Relaxed structures: AsNbO4

In AsNbO4, one O atom in 16 (site 3 of 4) was replaced by P or Cl. All runs used one cell of 24 atoms, in which the atoms and the lattice relaxed.

AsNbO4 (Pc), relaxed in HSE06:
{"group": "Pc", "cell": {"a": 5.103, "b": 5.488, "c": 5.682, "beta": 101.64}, "sites": [["As", "2a", 0.5533, 0.3128, 0.4115], ["Nb", "2a", 0.9994, 0.1631, 0.9993], ["O", "2a", 0.1432, 0.103, 0.7245], ["O", "2a", 0.2889, 0.3589, 0.1501], ["O", "2a", 0.7539, 0.4184, 0.8909], ["O", "2a", 0.7598, 0.1153, 0.2776]]}

AsNbO4 (Pc), relaxed in PBEsol:
{"group": "Pc", "cell": {"a": 5.069, "b": 5.489, "c": 5.57, "beta": 99.96}, "sites": [["As", "2a", 0.5466, 0.3101, 0.4204], ["Nb", "2a", 0.0001, 0.1667, 0.9984], ["O", "2a", 0.1525, 0.1037, 0.7173], ["O", "2a", 0.2879, 0.3655, 0.1526], ["O", "2a", 0.7543, 0.4226, 0.8883], ["O", "2a", 0.7571, 0.1074, 0.2767]]}

AsNbO4 (Pc), relaxed in r2SCAN:
{"group": "Pc", "cell": {"a": 5.096, "b": 5.495, "c": 5.66, "beta": 100.97}, "sites": [["As", "2a", 0.5508, 0.3099, 0.4141], ["Nb", "2a", 0.9998, 0.1654, 0.9985], ["O", "2a", 0.1469, 0.1045, 0.7211], ["O", "2a", 0.2893, 0.3621, 0.1525], ["O", "2a", 0.7544, 0.4227, 0.8911], ["O", "2a", 0.7574, 0.1115, 0.2764]]}

AsNbO4 (Pc), relaxed in r2SCAN+D3(BJ)-ATM:
{"group": "Pc", "cell": {"a": 5.074, "b": 5.48, "c": 5.627, "beta": 100.63}, "sites": [["As", "2a", 0.5493, 0.3087, 0.4158], ["Nb", "2a", 0, 0.1665, 0.998], ["O", "2a", 0.1493, 0.1049, 0.7196], ["O", "2a", 0.289, 0.3639, 0.1538], ["O", "2a", 0.7547, 0.4244, 0.8911], ["O", "2a", 0.7562, 0.1094, 0.2756]]}

AsNbO4 (Pc), relaxed in HISS:
{"group": "Pc", "cell": {"a": 5.069, "b": 5.454, "c": 5.662, "beta": 101.58}, "sites": [["As", "2a", 0.552, 0.3128, 0.4112], ["Nb", "2a", 0.999, 0.1626, 0.9982], ["O", "2a", 0.1431, 0.1044, 0.7231], ["O", "2a", 0.2906, 0.3577, 0.15], ["O", "2a", 0.753, 0.4192, 0.8926], ["O", "2a", 0.7609, 0.1162, 0.2787]]}

P substituting for O (site 3 of 4) in AsNbO4 (Pc), 1 in 16, spin-polarized, relaxed in HSE06:
24
Lattice="4.1204 -0.0394 5.5731 -5.3888 5.5906 0.1197 -5.2094 -5.4255 0.0648" pbc="T T T"
Nb -4.779 -4.872 0.216
As -8.099 -1.8 0.48
O -3.883 -3.245 0.626
As -3.038 -1.622 0.594
O -4.142 2.356 0.619
O -4.366 -0.631 1.267
O -1.099 0.465 1.467
O -6.302 0.722 1.655
O -4.401 5.027 1.671
O -2.04 -1.927 2.078
O -7.201 -1.793 2.051
Nb -0.651 -0.837 2.822
Nb -5.865 -0.751 2.878
As -3.781 -3.691 3.246
O -4.769 -2.186 3.426
As -3.74 1.951 3.405
O -4.901 3.319 3.61
O 0.239 0.683 4.039
O -4.823 0.729 4.123
O -1.746 -0.497 4.412
O -1.583 4.926 4.47
O -2.58 2.066 4.833
P -2.441 -3.225 5.044
Nb -1.26 0.962 5.599

P substituting for O (site 3 of 4) in AsNbO4 (Pc), 1 in 16, spin-polarized, relaxed in PBEsol:
24
Lattice="4.1439 -0.0201 5.5761 -5.301 5.5665 0.0515 -5.1587 -5.4344 -0.0133" pbc="T T T"
Nb -4.732 -4.873 0.134
As -7.995 -1.786 0.324
As -2.945 -1.62 0.509
O -3.827 -3.246 0.588
O -4.105 2.373 0.588
O -4.292 -0.598 1.188
O -1.135 0.434 1.426
O -6.272 0.715 1.591
O -4.272 5.068 1.661
O -7.099 -1.835 1.922
O -1.984 -1.981 2.025
Nb -5.765 -0.785 2.772
Nb -0.618 -0.846 2.802
As -3.628 -3.723 3.117
O -4.65 -2.218 3.325
As -3.591 1.927 3.271
O -4.77 3.291 3.521
O -4.706 0.691 3.998
O 0.303 0.66 4.026
O -1.729 -0.505 4.38
O -1.528 4.89 4.454
O -2.478 2.096 4.739
P -2.273 -3.172 4.905
Nb -1.171 0.98 5.553

P substituting for O (site 3 of 4) in AsNbO4 (Pc), 1 in 16, spin-polarized, relaxed in r2SCAN:
24
Lattice="4.1349 -0.025 5.6019 -5.3421 5.5741 0.0861 -5.2029 -5.4464 0.0325" pbc="T T T"
Nb -4.764 -4.887 0.185
As -8.066 -1.808 0.421
O -3.848 -3.259 0.609
As -3.004 -1.631 0.555
O -4.129 2.376 0.603
O -4.339 -0.634 1.234
O -1.104 0.477 1.474
O -6.297 0.715 1.633
O -4.338 5.021 1.669
O -2.018 -1.951 2.048
O -7.174 -1.825 2
Nb -5.829 -0.782 2.844
Nb -0.643 -0.847 2.824
As -3.725 -3.734 3.223
O -4.729 -2.23 3.39
As -3.672 1.921 3.361
O -4.842 3.281 3.58
O -4.766 0.695 4.083
O 0.283 0.666 4.063
O -1.744 -0.494 4.413
O -1.546 4.907 4.484
O -2.539 2.084 4.807
P -2.385 -3.22 5.015
Nb -1.222 0.974 5.606

P substituting for O (site 3 of 4) in AsNbO4 (Pc), 1 in 16, spin-polarized, relaxed in r2SCAN+D3(BJ)-ATM:
24
Lattice="4.1251 -0.0171 5.5946 -5.2998 5.5462 0.0718 -5.1795 -5.436 0.0168" pbc="T T T"
Nb -4.735 -4.878 0.17
As -8.019 -1.804 0.391
As -2.973 -1.627 0.535
O -3.823 -3.252 0.595
O -4.106 2.374 0.594
O -4.309 -0.629 1.216
O -1.104 0.474 1.467
O -6.273 0.712 1.619
O -4.29 5.004 1.668
O -2.002 -1.956 2.031
O -7.131 -1.834 1.968
Nb -5.791 -0.791 2.82
Nb -0.636 -0.846 2.817
As -3.682 -3.738 3.196
As -3.623 1.901 3.328
O -4.693 -2.239 3.361
O -4.796 3.253 3.553
O -4.721 0.676 4.05
O 0.301 0.656 4.059
O -1.739 -0.492 4.4
O -1.529 4.885 4.474
O -2.508 2.085 4.778
P -2.349 -3.204 4.982
Nb -1.199 0.975 5.592

P substituting for O (site 3 of 4) in AsNbO4 (Pc), 1 in 16, spin-polarized, relaxed in HISS:
24
Lattice="4.0933 -0.0376 5.5603 -5.3415 5.5481 0.1121 -5.1744 -5.3946 0.0625" pbc="T T T"
Nb -4.745 -4.851 0.218
As -8.031 -1.789 0.475
O -3.852 -3.225 0.612
As -3.011 -1.622 0.587
O -4.101 2.344 0.603
O -4.337 -0.633 1.251
O -1.084 0.471 1.475
O -6.253 0.724 1.653
O -4.369 4.969 1.661
O -7.146 -1.778 2.031
O -2.036 -1.91 2.069
Nb -0.648 -0.836 2.82
Nb -5.815 -0.747 2.869
As -3.744 -3.677 3.239
O -4.726 -2.183 3.399
As -3.699 1.93 3.394
O -4.855 3.28 3.594
O 0.242 0.679 4.026
O -4.782 0.716 4.1
O -1.734 -0.499 4.406
O -1.566 4.888 4.458
O -2.563 2.044 4.816
P -2.425 -3.208 5.023
Nb -1.242 0.952 5.59

Cl substituting for O (site 3 of 4) in AsNbO4 (Pc), 1 in 16, spin-polarized, relaxed in HSE06:
24
Lattice="4.0999 -0.116 5.6169 -5.3546 5.6325 0.0366 -5.2025 -5.4912 0.1546" pbc="T T T"
Nb -4.862 -4.835 0.248
As -3.043 -1.658 0.62
O -3.9 -3.258 0.717
As -8.345 -1.692 0.73
O -4.168 2.327 0.708
O -4.337 -0.657 1.322
O -4.303 4.85 1.422
O -6.356 0.618 1.641
O -0.89 0.49 1.663
O -7.199 -1.877 2.111
O -1.987 -1.949 2.075
Nb -0.629 -0.939 2.897
Nb -5.853 -0.809 2.911
As -3.897 -3.815 3.297
As -3.67 1.873 3.403
O -4.802 -2.321 3.488
O -4.802 3.293 3.58
O -4.79 0.662 4.035
O 0.333 0.628 4.153
O -1.704 -0.53 4.423
O -6.811 -0.554 4.523
Cl -2.302 -3.267 4.885
O -2.576 1.978 4.908
Nb -1.283 0.87 5.685

Cl substituting for O (site 3 of 4) in AsNbO4 (Pc), 1 in 16, spin-polarized, relaxed in PBEsol:
24
Lattice="4.1662 -0.1062 5.6131 -5.3037 5.6092 -0.054 -5.1627 -5.4796 0.055" pbc="T T T"
Nb -4.844 -4.821 0.165
As -8.225 -1.65 0.535
As -2.953 -1.642 0.5
O -3.853 -3.247 0.631
O -4.134 2.374 0.624
O -4.267 -0.61 1.204
O -4.214 4.911 1.387
O -6.318 0.635 1.549
O -0.928 0.49 1.612
O -1.94 -1.983 1.995
O -7.101 -1.909 1.958
Nb -5.753 -0.827 2.763
Nb -0.587 -0.967 2.865
As -3.747 -3.82 3.112
As -3.538 1.839 3.246
O -4.675 -2.328 3.355
O -4.696 3.259 3.466
O -4.673 0.621 3.924
O 0.397 0.593 4.074
O -1.549 4.906 4.345
O -1.672 -0.546 4.378
Cl -2.2 -3.287 4.814
O -2.458 2.011 4.766
Nb -1.167 0.898 5.585

Cl substituting for O (site 3 of 4) in AsNbO4 (Pc), 1 in 16, spin-polarized, relaxed in r2SCAN:
24
Lattice="4.1307 -0.1099 5.6403 -5.3274 5.627 -0.0064 -5.1891 -5.4991 0.1108" pbc="T T T"
Nb -4.854 -4.834 0.219
As -8.297 -1.675 0.649
As -3.003 -1.651 0.571
O -3.871 -3.255 0.672
O -4.149 2.359 0.665
O -4.305 -0.645 1.276
O -4.26 4.876 1.418
O -6.343 0.631 1.61
O -0.913 0.494 1.651
O -1.97 -1.975 2.039
O -7.156 -1.899 2.038
Nb -0.615 -0.96 2.894
Nb -5.811 -0.827 2.861
As -3.833 -3.837 3.244
As -3.606 1.848 3.348
O -4.751 -2.347 3.443
O -4.752 3.263 3.534
O -4.729 0.637 3.996
O 0.373 0.609 4.143
O -1.696 -0.532 4.418
O -1.577 4.924 4.379
Cl -2.248 -3.276 4.863
O -2.527 2.002 4.861
Nb -1.234 0.888 5.668

Cl substituting for O (site 3 of 4) in AsNbO4 (Pc), 1 in 16, spin-polarized, relaxed in r2SCAN+D3(BJ)-ATM:
24
Lattice="4.1245 -0.1062 5.6303 -5.2907 5.6078 -0.0241 -5.1595 -5.4865 0.0912" pbc="T T T"
Nb -4.832 -4.821 0.202
As -2.971 -1.645 0.545
As -8.233 -1.666 0.61
O -4.119 2.36 0.646
O -3.853 -3.239 0.652
O -4.27 -0.633 1.252
O -4.222 4.87 1.408
O -0.921 0.496 1.649
O -6.314 0.633 1.594
O -1.952 -1.981 2.017
O -7.1 -1.907 1.998
Nb -5.765 -0.831 2.832
Nb -0.607 -0.962 2.883
As -3.786 -3.838 3.205
As -3.556 1.833 3.312
O -4.706 -2.35 3.411
O -4.704 3.243 3.501
O -4.68 0.623 3.964
O 0.392 0.597 4.129
O -1.688 -0.53 4.403
O -1.566 4.906 4.367
Cl -2.214 -3.263 4.822
O -2.492 2.005 4.828
Nb -1.206 0.89 5.647

Cl substituting for O (site 3 of 4) in AsNbO4 (Pc), 1 in 16, spin-polarized, relaxed in HISS:
24
Lattice="4.0677 -0.1119 5.5987 -5.3041 5.6056 0.0339 -5.1541 -5.4656 0.1451" pbc="T T T"
Nb -4.82 -4.805 0.238
As -3.006 -1.646 0.611
O -3.872 -3.218 0.695
As -8.261 -1.686 0.723
O -4.119 2.317 0.694
O -4.298 -0.646 1.307
O -4.269 4.817 1.408
O -6.306 0.621 1.64
O -0.89 0.494 1.671
O -7.133 -1.867 2.09
O -1.976 -1.934 2.064
Nb -0.619 -0.933 2.888
Nb -5.796 -0.802 2.902
As -3.848 -3.797 3.275
As -3.618 1.861 3.394
O -4.747 -2.315 3.456
O -4.744 3.268 3.554
O -4.742 0.659 4.017
O 0.34 0.627 4.136
O -1.684 -0.529 4.412
O -1.598 4.909 4.358
Cl -2.275 -3.243 4.837
O -2.553 1.963 4.89
Nb -1.26 0.861 5.674
